RhPt5 (C2/m)

The starting structure is a calculated one from the Alexandria database (agm002308975).

How was it computed?
r2SCAN: meta-GGA DFT, gave the structure
HSE06: hybrid DFT, relaxed for itself
PBEsol: plane-wave DFT, relaxed for itself
SevenNet-0: machine-learned potential, relaxed for itself

Computing times, on virtual CPUs of a shared AMD EPYC server
Method | k-points | One run
r2SCAN | 14×7×14 | 95 s on 2 CPUs
PBEsol | 14×7×14 | 2.3 min on 1 CPU
r2SCAN+SOC | 14×7×14 | 75 s on 6 CPUs
HSEsol | 11×6×11 | 65 s on 8 CPUs
HSE06 | 11×6×11 | 66 s on 8 CPUs
SevenNet-0 | n/a | under 1 s on 1 CPU
One run is the wall time to compute the 6-atom cell from scratch, at fixed geometry with those k-points, plus any analysis of its bands, orbitals and charges, which differs between methods.

HSE06 tends to make a metal's bands too wide and its moments too large, so a GGA is often nearer to measurement. The density of states is a broadened average over interpolated bands, and can be 20% or more from the value at the Fermi level itself.

What does the calculation predict?
Property | Method and value
Formation energy (eV/atom) | r2SCAN gives −0.005, HSE06 gives −0.001, PBEsol gives −0.004, SevenNet-0 gives 0.003
Volume per atom (Å³) | r2SCAN gives 15.03, HSE06 gives 14.87, PBEsol gives 14.78, SevenNet-0 gives 15.46
Bulk modulus (GPa) | HSE06 gives 277, PBEsol gives 290, SevenNet-0 gives 248
Density of states at E_F (states/eV per atom) | r2SCAN gives 1.78, HSE06 gives 1.27, PBEsol gives 1.82
Shear modulus (GPa) | HSE06 gives 35, PBEsol gives 85, SevenNet-0 gives 52
Debye temperature from elasticity (K) | HSE06 gives 183, PBEsol gives 281, SevenNet-0 gives 222
Highest phonon at Γ (cm⁻¹) | r2SCAN gives 207, HSE06 gives 209, PBEsol gives 214, SevenNet-0 gives 175

It has no band gap in r2SCAN, and the states at the Fermi level are mainly Pt d and Rh d. It has none in HSEsol or HSE06 either.

What is known of its stability?
At 0 K, r2SCAN finds no imaginary vibration at the zone centre.

Where are the atoms?
The crystal is monoclinic, C2/m (No. 12), with a = 12.076 Å, b = 2.770 Å, c = 5.541 Å, β = 103.3°. Its sites are Rh 2a (0, 0, 0); Pt 2c (0, 0, 1/2), 4i (0.6656, 0, 0.330), 4i (0.3355, 0, 0.165).